Relaxed structures: Sc4Si3GeO14

In Sc4Si3GeO14, every Sc atom was replaced by Al, Ga, In or Lu. Each began in the structure of Sc4Si3GeO14, and the atoms and the lattice relaxed within its symmetry.

Sc4Si3GeO14 (R-3m), relaxed in HSE06 (VASP):
{"group": "R-3m", "cell": {"a": 6.605, "c": 16.281}, "sites": [["Ge", "3b", 0, 0, 0.5], ["O", "6c", 0, 0, 0.124], ["O", "18h", 0.0532, 0.5266, 0.1078], ["O", "18h", 0.0687, 0.5344, 0.3546], ["Sc", "3a", 0, 0, 0], ["Sc", "9d", 0, 0.5, 0.5], ["Si", "9e", 0, 0.5, 0]]}

Al4Si3GeO14 (R-3m), relaxed in PBEsol (VASP):
{"group": "R-3m", "cell": {"a": 6.262, "c": 16.903}, "sites": [["Al", "3a", 0, 0, 0], ["Al", "9d", 0, 0.5, 0.5], ["Ge", "3b", 0, 0, 0.5], ["O", "6c", 0, 0, 0.1137], ["O", "18h", 0.0107, 0.5053, 0.1142], ["O", "18h", 0.0655, 0.5328, 0.3393], ["Si", "9e", 0, 0.5, 0]]}

Al4Si3GeO14 (R-3m), relaxed in r2SCAN (VASP):
{"group": "R-3m", "cell": {"a": 6.224, "c": 17.007}, "sites": [["Al", "3a", 0, 0, 0], ["Al", "9d", 0, 0.5, 0.5], ["Ge", "3b", 0, 0, 0.5], ["O", "6c", 0, 0, 0.1128], ["O", "18h", 0.0084, 0.5042, 0.1145], ["O", "18h", 0.0668, 0.5334, 0.3379], ["Si", "9e", 0, 0.5, 0]]}

Ga4Si3GeO14 (R-3m), relaxed in PBEsol (VASP):
{"group": "R-3m", "cell": {"a": 6.35, "c": 17.101}, "sites": [["Ga", "3a", 0, 0, 0], ["Ga", "9d", 0, 0.5, 0.5], ["Ge", "3b", 0, 0, 0.5], ["O", "6c", 0, 0, 0.1153], ["O", "18h", 0.022, 0.511, 0.1122], ["O", "18h", 0.0689, 0.5345, 0.3415], ["Si", "9e", 0, 0.5, 0]]}

Ga4Si3GeO14 (R-3m), relaxed in r2SCAN (VASP):
{"group": "R-3m", "cell": {"a": 6.321, "c": 17.162}, "sites": [["Ga", "3a", 0, 0, 0], ["Ga", "9d", 0, 0.5, 0.5], ["Ge", "3b", 0, 0, 0.5], ["O", "6c", 0, 0, 0.1149], ["O", "18h", 0.0217, 0.5108, 0.1123], ["O", "18h", 0.0698, 0.5349, 0.341], ["Si", "9e", 0, 0.5, 0]]}

In4Si3GeO14 (R-3m), relaxed in HSE06 (VASP):
{"group": "R-3m", "cell": {"a": 6.654, "c": 16.759}, "sites": [["Ge", "3b", 0, 0, 0.5], ["In", "3a", 0, 0, 0], ["In", "9d", 0, 0.5, 0.5], ["O", "6c", 0, 0, 0.1225], ["O", "18h", 0.054, 0.527, 0.1073], ["O", "18h", 0.073, 0.5365, 0.3518], ["Si", "9e", 0, 0.5, 0]]}

In4Si3GeO14 (R-3m), relaxed in PBEsol (VASP):
{"group": "R-3m", "cell": {"a": 6.681, "c": 16.826}, "sites": [["Ge", "3b", 0, 0, 0.5], ["In", "3a", 0, 0, 0], ["In", "9d", 0, 0.5, 0.5], ["O", "6c", 0, 0, 0.1224], ["O", "18h", 0.0528, 0.5264, 0.1074], ["O", "18h", 0.0727, 0.5363, 0.3517], ["Si", "9e", 0, 0.5, 0]]}

Lu4Si3GeO14 (R-3m), relaxed in PBEsol (VASP):
{"group": "R-3m", "cell": {"a": 6.782, "c": 16.644}, "sites": [["Ge", "3b", 0, 0, 0.5], ["Lu", "3a", 0, 0, 0], ["Lu", "9d", 0, 0.5, 0.5], ["O", "6c", 0, 0, 0.1246], ["O", "18h", 0.0579, 0.5289, 0.1065], ["O", "18h", 0.0714, 0.5357, 0.3549], ["Si", "9e", 0, 0.5, 0]]}

Lu4Si3GeO14 (R-3m), relaxed in r2SCAN (VASP):
{"group": "R-3m", "cell": {"a": 6.786, "c": 16.661}, "sites": [["Ge", "3b", 0, 0, 0.5], ["Lu", "3a", 0, 0, 0], ["Lu", "9d", 0, 0.5, 0.5], ["O", "6c", 0, 0, 0.1246], ["O", "18h", 0.0593, 0.5297, 0.1062], ["O", "18h", 0.0725, 0.5362, 0.3547], ["Si", "9e", 0, 0.5, 0]]}

Al4Si3GeO14 (R-3m), held on the lattice of Sc4Si3GeO14, relaxed in HSE06 (VASP):
{"group": "R-3m", "cell": {"a": 6.605, "c": 16.281}, "sites": [["Al", "3a", 0, 0, 0], ["Al", "9d", 0, 0.5, 0.5], ["Ge", "3b", 0, 0, 0.5], ["O", "6c", 0, 0, 0.1183], ["O", "18h", 0.0294, 0.5147, 0.1128], ["O", "18h", 0.0678, 0.5339, 0.3469], ["Si", "9e", 0, 0.5, 0]]}

Al4Si3GeO14 (R-3m), held on the lattice of Sc4Si3GeO14, relaxed in PBEsol (VASP):
{"group": "R-3m", "cell": {"a": 6.617, "c": 16.287}, "sites": [["Al", "3a", 0, 0, 0], ["Al", "9d", 0, 0.5, 0.5], ["Ge", "3b", 0, 0, 0.5], ["O", "6c", 0, 0, 0.1184], ["O", "18h", 0.0276, 0.5138, 0.1129], ["O", "18h", 0.0668, 0.5334, 0.3469], ["Si", "9e", 0, 0.5, 0]]}

Al4Si3GeO14 (R-3m), held on the lattice of Sc4Si3GeO14, relaxed in r2SCAN (VASP):
{"group": "R-3m", "cell": {"a": 6.621, "c": 16.319}, "sites": [["Al", "3a", 0, 0, 0], ["Al", "9d", 0, 0.5, 0.5], ["Ge", "3b", 0, 0, 0.5], ["O", "6c", 0, 0, 0.1177], ["O", "18h", 0.0268, 0.5134, 0.113], ["O", "18h", 0.0682, 0.5341, 0.346], ["Si", "9e", 0, 0.5, 0]]}
